Relaxed structures: LiNbNCl

Biaxial strain was applied to LiNbNCl in the (0001) plane. Positive strain is tensile. Indices refer to the conventional cell of the ordered crystal (P-6m2). The atoms and the rest of the lattice relaxed, so that the only stress is the imposed one.

LiNbNCl (P-6m2), +0.8% biaxial strain in the (0001) plane, relaxed in PBE+D3(BJ):
{"group": "P-6m2", "cell": {"a": 3.082, "c": 12.504}, "sites": [["Cl", "2g", 0, 0, 0.1484], ["Li", "2i", "2/3", "1/3", 0.3232], ["N", "2h", "1/3", "2/3", 0.3989], ["Nb", "1b", 0, 0, 0.5], ["Nb", "1c", "1/3", "2/3", 0]]}

LiNbNCl (P-6m2), +1.6% biaxial strain in the (0001) plane, relaxed in PBE+D3(BJ):
{"group": "P-6m2", "cell": {"a": 3.107, "c": 12.485}, "sites": [["Cl", "2g", 0, 0, 0.1478], ["Li", "2i", "2/3", "1/3", 0.3238], ["N", "2h", "1/3", "2/3", 0.399], ["Nb", "1b", 0, 0, 0.5], ["Nb", "1c", "1/3", "2/3", 0]]}

LiNbNCl (P-6m2), +2.4% biaxial strain in the (0001) plane, relaxed in PBE+D3(BJ):
{"group": "P-6m2", "cell": {"a": 3.131, "c": 12.463}, "sites": [["Cl", "2g", 0, 0, 0.1472], ["Li", "2i", "2/3", "1/3", 0.3243], ["N", "2h", "1/3", "2/3", 0.399], ["Nb", "1b", 0, 0, 0.5], ["Nb", "1c", "1/3", "2/3", 0]]}

LiNbNCl (P-6m2), +2.4% biaxial strain in the (0001) plane, other dimensions held, relaxed in PBE+D3(BJ):
{"group": "P-6m2", "cell": {"a": 3.131, "c": 12.525}, "sites": [["Cl", "2g", 0, 0, 0.1466], ["Li", "2i", "2/3", "1/3", 0.325], ["N", "2h", "1/3", "2/3", 0.3995], ["Nb", "1b", 0, 0, 0.5], ["Nb", "1c", "1/3", "2/3", 0]]}
